Computed properties of In2Ga2Se3Te (R3m)

The starting structure is that of InSe (R3m), with 1/4 of the Se replaced by Te and 1/2 of the In replaced by Ga in one ordered arrangement.

How was it computed?
The DFT code relaxed the cell in PBE+D3(BJ), with the DFT code's soft PAW datasets, plane waves to 420 eV, Gaussian smearing of 0.1 eV. That geometry also served for r2SCAN+D3(BJ).

Computing times, on virtual CPUs of a shared Intel Xeon (Granite Rapids) server
Method | k-points | One run
PBE+D3(BJ) | 10×10×10 | 2.7 min on 4 CPUs
r2SCAN+D3(BJ) | 10×10×10 | 4.8 min on 1 CPU
One run is the wall time to compute the 8-atom cell from scratch, at fixed geometry with those k-points, plus any analysis of its bands, orbitals and charges, which differs between methods.

Spin-orbit coupling is left out of the properties listed below, though the crystal holds Te.

Where are the atoms?
The crystal is trigonal (R3m). Its primitive cell in JSON:
{"lattice_angstrom": [[-3.97, 0.0, 0.0], [1.985, -3.4381, 0.0], [-1.985, 1.146, 16.4139]], "species": ["Ga", "Ga", "Se", "Se", "Se", "In", "In", "Te"], "fractional": [[0.0584, 0.9416, 0.8249], [0.5546, 0.4454, 0.3361], [0.4139, 0.5861, 0.7584], [0.8078, 0.1922, 0.5765], [0.9102, 0.0898, 0.2694], [0.0053, 0.9947, 0.9842], [0.5013, 0.4987, 0.4962], [0.3063, 0.6937, 0.0811]]}

What does the calculation predict?
Property | PBE+D3(BJ) | r2SCAN+D3(BJ)
Band gap (eV) | 0.00 | 0.31
Formation energy (eV/atom) | −0.412 | n/a
Volume per atom (Å³) | 28.01 | n/a
Harmonic-mean electron mass (m_e) | n/a | 0.084
Harmonic-mean hole mass (m_e) | n/a | 0.38

It has no band gap in PBE+D3(BJ).